Monoclinic MgAg2MnO4 from first principles

The starting structure is a calculated one, made by putting other elements into a structure from the Materials Project or the Crystallography Open Database and relaxing it with the learned potential PET-OMat.

Structure relaxed by HSE06 in our DFT code. Also run on that structure: PBEsol+SOC (VASP). Relaxed separately: r2SCAN (our DFT code).

Computing times, on virtual CPUs of a shared AMD EPYC server
Method | k-points | One run
HSE06 (our DFT code) | 5×8×4 | 58 s on 4 CPUs
r2SCAN (our DFT code) | 5×8×4 | 65 s on 1 CPU
PBEsol+SOC (VASP) | 5×8×4 | not given
mBJ (VASP) | 5×8×4 | not given
HSE12s (VASP) | 3×5×2 | not given
PBEsol+DMFT (w2dynamics) | 12×8×6 | not given
One run is the wall time to compute the 8-atom cell from scratch, at fixed geometry with those k-points, plus any analysis of its bands, orbitals and charges, which differs between methods. DMFT's k-points and times are for primitive cells, which can have fewer atoms, and one run covers its bands and all the iterations of its loop.

The formation energy's elemental references include antiferromagnetic fcc Mn. Bulk MgAg2MnO4 was computed with parallel spins. At its relaxed geometry under PBEsol, the lower of two antiparallel starts ends within 15 meV per magnetic atom, so the true order is left open.

The crystal is monoclinic (P2/m). Its primitive cell in POSCAR format:
MgAg2MnO4
1.0
5.2226 0 -0.0192
0 2.9689 0
-1.8238 0 6.1255
O Mg Mn Ag
4 1 1 2
Direct
0.1364 0 0.3393
0.8636 0 0.6607
0.4113 0.5 0.66
0.5887 0.5 0.34
0 0.5 0.5
0.5 0 0.5
0 0 0
0.5 0.5 0

Mg has 6 O at 2.05 to 2.10 Å; Mn has 6 O at 1.88 to 1.93 Å.

At 0 K, PBEsol in our DFT code finds no imaginary vibration at the zone centre.

Property | HSE06 | r2SCAN | PBEsol+SOC
Band gap (eV) | 1.47 | 0.67 | 0.34
Formation energy (eV/atom) | −1.395 | −1.640 | n/a
Spin moment per atom (μB) | 0.38 | 0.38 | 0.37
Volume per atom (Å³) | 11.86 | 11.79 | n/a
Harmonic-mean electron mass (m_e) | n/a | 0.768 | n/a

Dynamical mean-field theory (PBEsol+DMFT in w2dynamics; U = 6.8 eV and J = 0.76 eV on Mn d; a static U of 8 eV on O p) describes the paramagnet at 600 K. Such results depend on U and J, and a gap is typically 0.6 eV off. The paramagnet is an insulator, whose states are 3% Mn d just below the gap and 66% just above. It has a gap of about 1.5 eV and unscreened d moments of up to 3.0 μB.